Trigonal Ta2Nb3Mo from first principles

Ta2Nb3Mo was derived from Ta (Im-3m) by making a 1 + 1 superlattice of Ta and Nb (111) planes, then replacing 33.3% of the Ta by Mo in an ordered pattern.

Method
Structure relaxed by PBEsol in the program Quantum ESPRESSO. Relaxed separately: the machine-learned potential PET-OMat-S.

Computing times, on virtual CPUs of a shared server
Method | k-points | One run
PBEsol (Quantum ESPRESSO) | 9×9×6 | 2.4 min on 6 CPUs
rSCAN (VASP) | 9×9×6 | not given
PET-OMat-S | n/a | under 1 s on 1 CPU
One run is the wall time to compute the 6-atom cell from scratch, at fixed geometry with those k-points, plus any analysis of its bands, orbitals and charges, which differs between methods.

The density of states is a broadened average over interpolated bands, and can be 20% or more from the value at the Fermi level itself.

Structure
The crystal is trigonal (P-3m1). Its primitive cell in POSCAR format:
Ta2Nb3Mo
1.0
-2.3025 -3.9881 0
-2.3025 -1.3294 -3.76
4.5583 -2.6317 -1.8609
Nb Mo Ta
3 1 2
Direct
0 0 0.008
0.3333 0.3333 0.3253
0.6667 0.6667 0.6667
0.6667 0.6667 0.1667
0 0 0.5061
0.3333 0.3333 0.8272

Properties
Formation energy (eV/atom): PBEsol gives −0.039, PET-OMat-S gives −0.025
Volume per atom (Å³): PBEsol gives 17.09, PET-OMat-S gives 17.82
Bulk modulus (GPa): PET-OMat-S gives 186
Density of states within 0.4 eV of E_F (states/eV per atom): PBEsol gives 1.07

It has no band gap in PBEsol, and the states at the Fermi level are mainly Nb d and Ta d.

Stability
At 0 K, PET-OMat-S finds no imaginary vibration in a supercell of 48 atoms. Its PBEsol energy of mixing from TaNb and NbMo in the Pm-3m structure is +6 meV/atom.